Relaxed structures: TiPtSi2

A uniaxial stress strained TiPtSi2 along [100]. Positive strain is tensile. Indices refer to the conventional cell of the ordered crystal (Pm). The atoms and the rest of the lattice relaxed, so that the only stress is the imposed one.

TiPtSi2 (Pm), +1% uniaxial strain along [100], relaxed in PBEsol:
{"group": "Pm", "cell": {"a": 5.648, "b": 3.342, "c": 12.869, "beta": 90.26}, "sites": [["Pt", "1a", 0.4928, 0, 0.3473], ["Pt", "1b", 0.0049, 0.5, 0.0935], ["Pt", "1b", 0.0093, 0.5, 0.5869], ["Pt", "1b", 0.503, 0.5, 0.1597], ["Si", "1a", 0.3265, 0, 0.0374], ["Si", "1a", 0.3345, 0, 0.5323], ["Si", "1a", 0.8282, 0, 0.2172], ["Si", "1a", 0.8565, 0, 0.7148], ["Si", "1b", 0.1687, 0.5, 0.7731], ["Si", "1b", 0.1706, 0.5, 0.2799], ["Si", "1b", 0.6474, 0.5, 0.4672], ["Si", "1b", 0.6644, 0.5, 0.9781], ["Ti", "1a", 0.4953, 0, 0.846], ["Ti", "1a", 0.9845, 0, 0.4051], ["Ti", "1a", 0.9864, 0, 0.9046], ["Ti", "1b", 0.527, 0.5, 0.6568]]}

TiPtSi2 (Pm), +2% uniaxial strain along [100], relaxed in PBEsol:
{"group": "Pm", "cell": {"a": 5.704, "b": 3.306, "c": 12.893, "beta": 90.27}, "sites": [["Pt", "1a", 0.4929, 0, 0.3471], ["Pt", "1b", 0.0058, 0.5, 0.0932], ["Pt", "1b", 0.0075, 0.5, 0.5874], ["Pt", "1b", 0.5036, 0.5, 0.1596], ["Si", "1a", 0.3269, 0, 0.0365], ["Si", "1a", 0.3316, 0, 0.5315], ["Si", "1a", 0.8275, 0, 0.2172], ["Si", "1a", 0.8545, 0, 0.7162], ["Si", "1b", 0.1699, 0.5, 0.773], ["Si", "1b", 0.172, 0.5, 0.2789], ["Si", "1b", 0.6484, 0.5, 0.4679], ["Si", "1b", 0.6658, 0.5, 0.9788], ["Ti", "1a", 0.4968, 0, 0.846], ["Ti", "1a", 0.9843, 0, 0.4048], ["Ti", "1a", 0.9875, 0, 0.9049], ["Ti", "1b", 0.5251, 0.5, 0.6568]]}

TiPtSi2 (Pm), +3% uniaxial strain along [100], relaxed in PBEsol:
{"group": "Pm", "cell": {"a": 5.76, "b": 3.268, "c": 12.922, "beta": 90.26}, "sites": [["Pt", "1a", 0.4926, 0, 0.347], ["Pt", "1b", 0.0058, 0.5, 0.5878], ["Pt", "1b", 0.0068, 0.5, 0.093], ["Pt", "1b", 0.504, 0.5, 0.1596], ["Si", "1a", 0.3272, 0, 0.0357], ["Si", "1a", 0.3288, 0, 0.5306], ["Si", "1a", 0.8269, 0, 0.2174], ["Si", "1a", 0.8525, 0, 0.7177], ["Si", "1b", 0.1713, 0.5, 0.7729], ["Si", "1b", 0.1726, 0.5, 0.2779], ["Si", "1b", 0.6494, 0.5, 0.4684], ["Si", "1b", 0.6674, 0.5, 0.9797], ["Ti", "1a", 0.498, 0, 0.8462], ["Ti", "1a", 0.9843, 0, 0.4043], ["Ti", "1a", 0.9889, 0, 0.9053], ["Ti", "1b", 0.5234, 0.5, 0.6566]]}

TiPtSi2 (Pm), +3% uniaxial strain along [100], other dimensions held, relaxed in PBEsol:
{"group": "Pm", "cell": {"a": 5.76, "b": 3.375, "c": 12.854, "beta": 90.27}, "sites": [["Pt", "1a", 0.4949, 0, 0.347], ["Pt", "1b", 0.0042, 0.5, 0.0937], ["Pt", "1b", 0.0078, 0.5, 0.5873], ["Pt", "1b", 0.5015, 0.5, 0.1595], ["Si", "1a", 0.3255, 0, 0.0385], ["Si", "1a", 0.3328, 0, 0.5321], ["Si", "1a", 0.8268, 0, 0.2158], ["Si", "1a", 0.8562, 0, 0.7148], ["Si", "1b", 0.1695, 0.5, 0.7733], ["Si", "1b", 0.1728, 0.5, 0.28], ["Si", "1b", 0.6468, 0.5, 0.4664], ["Si", "1b", 0.6661, 0.5, 0.9784], ["Ti", "1a", 0.4968, 0, 0.8458], ["Ti", "1a", 0.9841, 0, 0.4052], ["Ti", "1a", 0.9874, 0, 0.9054], ["Ti", "1b", 0.5268, 0.5, 0.6569]]}
